Relaxed structures: ZrSeTe

A uniaxial stress strained ZrSeTe along [010]. Positive strain is tensile. Indices refer to the conventional cell of the ordered crystal (I212121). On the tetragonal axes of the simpler crystal in which Se and Te aren't told apart, [010] is of the type <100>. The atoms and the rest of the lattice relaxed, so that the only stress is the imposed one.

ZrSeTe (I212121), -0.5% uniaxial strain along [010], relaxed in HSE06 (VASP):
{"group": "I2_12_12_1", "cell": {"a": 6.299, "b": 6.466, "c": 11.391}, "sites": [["Se", "4b", 0.25, 0.0248, 0.5], ["Te", "4a", 0.2403, 0.5, 0.75], ["Zr", "4c", 0, 0.25, 0.3823]]}

ZrSeTe (I212121), -0.5% uniaxial strain along [010], relaxed in PBEsol (VASP):
{"group": "I2_12_12_1", "cell": {"a": 6.014, "b": 6.087, "c": 11.203}, "sites": [["Se", "4a", 0.2425, 0, 0.75], ["Te", "4b", 0.25, 0.4661, 0], ["Zr", "4c", 0, 0.25, 0.3657]]}

ZrSeTe (I212121), -0.5% uniaxial strain along [010], relaxed in r2SCAN (VASP):
{"group": "I2_12_12_1", "cell": {"a": 6.244, "b": 6.334, "c": 11.511}, "sites": [["Se", "4b", 0.25, 0.0163, 0.5], ["Te", "4a", 0.2344, 0.5, 0.75], ["Zr", "4c", 0, 0.25, 0.3829]]}

ZrSeTe (I212121), +0.5% uniaxial strain along [010], relaxed in HSE06 (VASP):
{"group": "I2_12_12_1", "cell": {"a": 6.362, "b": 6.478, "c": 11.324}, "sites": [["Se", "4b", 0.25, 0.0259, 0.5], ["Te", "4a", 0.2428, 0.5, 0.75], ["Zr", "4c", 0, 0.25, 0.3828]]}

ZrSeTe (I212121), +0.5% uniaxial strain along [010], relaxed in PBEsol (VASP):
{"group": "I2_12_12_1", "cell": {"a": 6.012, "b": 6.148, "c": 11.13}, "sites": [["Se", "4a", 0.2428, 0, 0.75], ["Te", "4b", 0.25, 0.4682, 0], ["Zr", "4c", 0, 0.25, 0.3653]]}

ZrSeTe (I212121), +0.5% uniaxial strain along [010], relaxed in r2SCAN (VASP):
{"group": "I2_12_12_1", "cell": {"a": 6.307, "b": 6.341, "c": 11.44}, "sites": [["Se", "4b", 0.25, 0.0171, 0.5], ["Te", "4a", 0.2365, 0.5, 0.75], ["Zr", "4c", 0, 0.25, 0.3834]]}

ZrSeTe (I212121), +1% uniaxial strain along [010], relaxed in HSE06 (VASP):
{"group": "I2_12_12_1", "cell": {"a": 6.394, "b": 6.485, "c": 11.29}, "sites": [["Se", "4b", 0.25, 0.0265, 0.5], ["Te", "4a", 0.244, 0.5, 0.75], ["Zr", "4c", 0, 0.25, 0.383]]}

ZrSeTe (I212121), +1% uniaxial strain along [010], relaxed in PBEsol (VASP):
{"group": "I2_12_12_1", "cell": {"a": 6.021, "b": 6.179, "c": 11.067}, "sites": [["Se", "4a", 0.243, 0, 0.75], ["Te", "4b", 0.25, 0.4689, 0], ["Zr", "4c", 0, 0.25, 0.365]]}

ZrSeTe (I212121), +1% uniaxial strain along [010], relaxed in r2SCAN (VASP):
{"group": "I2_12_12_1", "cell": {"a": 6.338, "b": 6.346, "c": 11.404}, "sites": [["Se", "4b", 0.25, 0.0175, 0.5], ["Te", "4a", 0.2376, 0.5, 0.75], ["Zr", "4c", 0, 0.25, 0.3836]]}

ZrSeTe (I212121), +1% uniaxial strain along [010], other dimensions held, relaxed in HSE06 (VASP):
{"group": "I2_12_12_1", "cell": {"a": 6.394, "b": 6.47, "c": 11.356}, "sites": [["Se", "4b", 0.25, 0.0269, 0.5], ["Te", "4a", 0.2447, 0.5, 0.75], ["Zr", "4c", 0, 0.25, 0.3831]]}

ZrSeTe (I212121), +1% uniaxial strain along [010], other dimensions held, relaxed in PBEsol (VASP):
{"group": "I2_12_12_1", "cell": {"a": 6.015, "b": 6.179, "c": 11.157}, "sites": [["Se", "4a", 0.2443, 0, 0.75], ["Te", "4b", 0.25, 0.47, 0], ["Zr", "4c", 0, 0.25, 0.3652]]}

ZrSeTe (I212121), +1% uniaxial strain along [010], other dimensions held, relaxed in r2SCAN (VASP):
{"group": "I2_12_12_1", "cell": {"a": 6.337, "b": 6.338, "c": 11.472}, "sites": [["Se", "4a", 0.2317, 0, 0.25], ["Te", "4b", 0.25, 0.4884, 0], ["Zr", "4c", 0, 0.25, 0.3665]]}
